Crystal record: Sr2Cu (I4/mcm)

Sr2Cu was modelled from Sr2Au (I4/mcm) by replacing Au by Cu.

Method
The geometry is from r2SCAN (our DFT code, 500 eV cutoff) under symmetry constraints. Values from PBEsol (our DFT code) follow a separate relaxation.

Computing times, on virtual CPUs of a shared AMD EPYC server
Method | k-points | One run
r2SCAN (our DFT code) | 7×7×7 | 48 s on 1 CPU
PBEsol (our DFT code) | 7×7×7 | 24 s on 1 CPU
OFR2 (VASP) | 7×7×7 | not given
SCAN (VASP) | 7×7×7 | not given
HSE06 (our DFT code) | 6×6×6 | 49 s on 6 CPUs
HISS (our DFT code) | 6×6×6 | 55 s on 6 CPUs
One run is the wall time to compute the 6-atom cell from scratch, at fixed geometry with those k-points, plus any analysis of its bands, orbitals and charges, which differs between methods.

The plasma energy is the unscreened one, from the bands' slopes on the Fermi surface, which was sampled on a fine grid of its own, and not on the k-mesh. It is not the plasmon's energy, which is shifted by transitions between bands. Among metals that have been measured, Drude fits to optical data mostly come within 10% of such values for simple and noble metals. They are up to about 40% lower for transition metals and their compounds, and lower still for strongly correlated ones. The mean over directions is a root mean square. The product ρλ of resistivity and mean free path follows from the Fermi surface alone, which was sampled on a fine grid of its own, and not on the k-mesh. It assumes one mean free path λ for all electrons, and gives neither ρ nor λ by itself. The smaller it is, the less resistivity a thin film's or wire's surfaces add. As a guide to real films it is rough: among metals that have been measured, fits to resistivity against thickness match it for some, and are larger for most, at times tenfold. The mean over directions is a harmonic one.

Structure
The crystal is tetragonal, I4/mcm (No. 140), with a = 7.685 Å, c = 7.222 Å. Its sites are Sr 8h (0.314, 0.186, 0); Cu 4a (0, 0, 1/4).

Properties
Formation energy (eV/atom): r2SCAN gives 0.064, PBEsol gives 0.058
Volume per atom (Å³): r2SCAN gives 35.54, PBEsol gives 33.55
Drude plasma energy (mean over directions), in eV: r2SCAN gives 3.60, PBEsol gives 3.38
Resistivity times mean free path, ρλ (mean over directions), in 10⁻¹⁶ Ω m²: r2SCAN gives 19.3, PBEsol gives 19.0

It has no band gap in r2SCAN, and the states at the Fermi level are mainly Sr s and Sr d. It has none in HSE06 or HISS either.

Stability
At 0 K, PBEsol finds it unstable, with imaginary vibration at the zone centre (down to 44i cm⁻¹). In r2SCAN it is unstable against its elements.